Crystal record: PdFe2 (C2/c)

This crystal was derived from PdNi2 (C2/c; itself made from Ni by substitution) by replacing Ni by Fe.

We optimised the atoms and lattice with plane-wave PBEsol in VASP, keeping the symmetry. For comparison we relaxed it with the machine-learned potential MACE-MPA-0.

Computing times, on virtual CPUs of a shared server
Method | k-points | One run
PBEsol (VASP) | 10×10×9 | 3.8 min on 4 CPUs
MACE-MPA-0 | n/a | under 1 s on 1 CPU
One run is the wall time to compute the 6-atom cell from scratch, at fixed geometry with those k-points, plus any analysis of its bands, orbitals and charges, which differs between methods.

The density of states is a broadened average over interpolated bands, and can be 20% or more from the value at the Fermi level itself. Bulk PdFe2 was computed with parallel spins. At its relaxed geometry under PBEsol, the lower of two antiparallel starts ends about 35 meV per magnetic atom higher, and no other order was tried.

{"space_group": "C2/c (No. 15)", "abc_angstrom": [4.596, 7.823, 4.522], "angles": [90, 110.96, 90], "sites": [["Fe", "4e", 0, 0.247, 0.75], ["Fe", "4e", 0, 0.4257, 0.25], ["Pd", "4e", 0, 0.0915, 0.25]]}

Property | PBEsol | MACE-MPA-0
Formation energy (eV/atom) | 0.079 | 0.045
Spin moment per atom (μB) | 1.92 | n/a
Volume per atom (Å³) | 12.65 | 13.40
Bulk modulus (GPa) | n/a | 146
Density of states at E_F (states/eV per atom) | 0.92 | n/a

It has no band gap in PBEsol, and the states at the Fermi level are mainly Fe d.

At 0 K, MACE-MPA-0 finds no imaginary vibration in a supercell of 48 atoms. In PBEsol it is unstable against its elements.